Cubic K2TiNbO6 from first principles

This crystal was derived from K2HfNbO6 (Fm-3m) by replacing Hf by Ti.

How was it computed?
The geometry is from r2SCAN (our DFT code, 500 eV cutoff) under symmetry constraints. Single-point runs followed with the hybrid HSE06 (our DFT code). Values from PBEsol (our DFT code) follow a separate relaxation.

Computing times, on virtual CPUs of a shared AMD EPYC server
Method | k-points | One run
r2SCAN (our DFT code) | 7×7×7 | 17 s on 1 CPU
PBEsol (our DFT code) | 7×7×7 | 11 s on 1 CPU
SCAN (VASP) | 7×7×7 | not given
MS0 (VASP) | 7×7×7 | not given
HSE06 (our DFT code) | 7×7×7 | 27 s on 6 CPUs
HSE12s (our DFT code) | 7×7×7 | 27 s on 6 CPUs
One run is the wall time to compute the 10-atom cell from scratch, at fixed geometry with those k-points, plus any analysis of its bands, orbitals and charges, which differs between methods.

A machine-learned potential finds that this structure, once disturbed, distorts and gains at least 5 meV per atom. HSE06 tends to make a metal's bands too wide and its moments too large, so a GGA is often nearer to measurement. The density of states is a broadened average over interpolated bands, and can be 20% or more from the value at the Fermi level itself.

Where are the atoms?
The crystal is cubic (Fm-3m). Its primitive cell in extended XYZ format, in Å:
10
Lattice="0 3.9617 3.9617 3.9617 0 3.9617 3.9617 3.9617 0" pbc="T T T"
O 1.97 3.962 3.962
O 5.954 3.962 3.962
O 3.962 1.97 3.962
O 3.962 5.954 3.962
O 3.962 3.962 1.97
O 3.962 3.962 5.954
K 1.981 1.981 1.981
K 5.943 5.943 5.943
Nb 3.962 3.962 3.962
Ti 0 0 0

What does the calculation predict?
Property | Method and value
Formation energy (eV/atom) | r2SCAN gives −2.611, PBEsol gives −2.461
Volume per atom (Å³) | r2SCAN gives 12.44, PBEsol gives 12.33
Bulk modulus (GPa) | PBEsol gives 172
Density of states at E_F (states/eV per atom) | r2SCAN gives 0.47, HSE06 gives 0.40, PBEsol gives 0.46
Shear modulus (GPa) | PBEsol gives 104
Debye temperature from elasticity (K) | PBEsol gives 707

It has no band gap in r2SCAN, and the states at the Fermi level are mainly O p. It has none in HSE06 or HSE12s either.

What is known of its stability?
At 0 K, PBEsol finds it unstable, with imaginary vibration at the zone centre (down to 96i cm⁻¹).